Relaxed structures: Li2InGa2As

In Li2InGa2As, every In atom was replaced by Al, Sn or Hg. Each began in the structure of Li2InGa2As, and the atoms and the lattice relaxed within its symmetry.

Li2HgGa2As (P3m1), held on the lattice of Li2InGa2As, relaxed in PBEsol (VASP):
{"group": "P3m1", "cell": {"a": 4.385, "c": 6.884}, "sites": [["As", "1b", "1/3", "2/3", 0.5801], ["Ga", "1b", "1/3", "2/3", 0.9533], ["Ga", "1c", "2/3", "1/3", 0.4349], ["Hg", "1c", "2/3", "1/3", 0.0448], ["Li", "1a", 0, 0, 0.215], ["Li", "1a", 0, 0, 0.772]]}
